Relaxed structures: Sr4Au2N

Films of Sr4Au2N were cut with (001) or (100) faces. Each has the bulk's composition, and bare surfaces. Indices refer to the conventional cell of the ordered crystal (I4/mmm). The in-plane lattice was held at the bulk's, and all atoms relaxed.

The (001) surface of Sr4Au2N (I4/mmm), 15.7 Å film, relaxed in r2SCAN:
14
Lattice="5.107 0 0 0 5.107 0 0 0 26.0304" pbc="T T F"
Sr 2.553 2.553 6.499
Au 0 0 6.925
N 2.553 2.553 8.948
Sr 2.553 0 9.067
Sr 0 2.553 9.067
Au 0 0 11.176
Sr 2.553 2.553 11.708
Sr 0 0 14.323
Au 2.553 2.553 14.854
Sr 2.553 0 16.964
Sr 0 2.553 16.964
N 0 0 17.082
Au 2.553 2.553 19.105
Sr 0 0 19.531

The (001) surface of Sr4Au2N (I4/mmm), 15.7 Å film, relaxed in PBEsol:
14
Lattice="5.0511 0 0 0 5.0511 0 0 0 26.0304" pbc="T T F"
Sr 2.526 2.526 6.552
Au 0 0 6.994
N 2.526 2.526 8.966
Sr 2.526 0 9.1
Sr 0 2.526 9.1
Au 0 0 11.196
Sr 2.526 2.526 11.721
Sr 0 0 14.309
Au 2.526 2.526 14.835
Sr 2.526 0 16.931
Sr 0 2.526 16.931
N 0 0 17.065
Au 2.526 2.526 19.036
Sr 0 0 19.479

The (100) surface of Sr4Au2N (I4/mmm), 7.6 Å film, relaxed in r2SCAN:
21
Lattice="15.8234 0 0 0 5.107 0 0 0 18.051" pbc="T T F"
Sr 7.912 0 6.19
Sr 0 0 6.5
N 7.912 2.553 6.51
Sr 5.363 2.553 6.716
Sr 10.46 2.553 6.716
Au 2.13 2.553 6.833
Au 13.694 2.553 6.833
N 0 0 9.026
Sr 2.687 0 9.026
Au 5.819 0 9.026
Au 10.004 0 9.026
Sr 13.137 0 9.026
Sr 0 2.553 9.026
Sr 7.912 2.553 9.026
Au 2.13 2.553 11.218
Au 13.694 2.553 11.218
Sr 5.363 2.553 11.335
Sr 10.46 2.553 11.335
N 7.912 2.553 11.541
Sr 0 0 11.551
Sr 7.912 0 11.861
